Monoclinic Li2ZnGe2O6 from first principles

The starting structure is that of Li2Al2SiO6 (C222), with Al replaced by equal parts of Zn and Ge and Si replaced by Ge in one ordered arrangement.

The geometry is from PBE (VASP, 520 eV cutoff) under symmetry constraints. Single-point runs followed with the hybrid PBE0@PBE (GPAW). Values from the machine-learned potential MACE-MPA-0 follow a separate relaxation.

Computing times, on virtual CPUs of a shared server
Method | k-points | One run
PBE (VASP) | 6×4×6 | not given
r2SCAN (GPAW) | 6×4×6 | 20 min on 8 CPUs
PBE0@PBE (GPAW) | 3×3×3 | 3.2 min on 2 CPUs
MACE-MPA-0 | n/a | under 1 s on 1 CPU
One run is the wall time to compute the 11-atom cell from scratch, at fixed geometry with those k-points, plus any analysis of its bands, orbitals and charges, which differs between methods.

Property | PBE | PBE0@PBE | MACE-MPA-0
Band gap (eV) | 2.78 | 5.41 | n/a
Formation energy (eV/atom) | −1.752 | n/a | −1.889
Volume per atom (Å³) | 14.60 | n/a | 14.58
Harmonic-mean electron mass (m_e) | 0.422 | n/a | n/a

In PBE the gap is indirect; the valence edge is mainly O p.

At 0 K, local-orbital RPBE in the program SIESTA finds it unstable, with imaginary vibration at the zone centre (down to 78i cm⁻¹).

The crystal is monoclinic (P2). Its primitive cell in JSON:
{"lattice_angstrom": [[5.5238, 0.0, -0.0614], [0.0, 6.0796, 0.0], [-2.8152, 0.0, 4.812]], "species": ["Li", "Li", "O", "O", "O", "O", "O", "O", "Zn", "Ge", "Ge"], "fractional": [[0.0, 0.7946, 0.0], [0.0, 0.2309, 0.0], [0.4148, 0.3229, 0.202], [0.8127, 0.652, 0.1675], [0.823, 0.0143, 0.6668], [0.5852, 0.3229, 0.798], [0.1873, 0.652, 0.8325], [0.177, 0.0143, 0.3332], [0.0, 0.8364, 0.5], [0.5, 0.1557, 0.5], [0.5, 0.504, 0.0]]}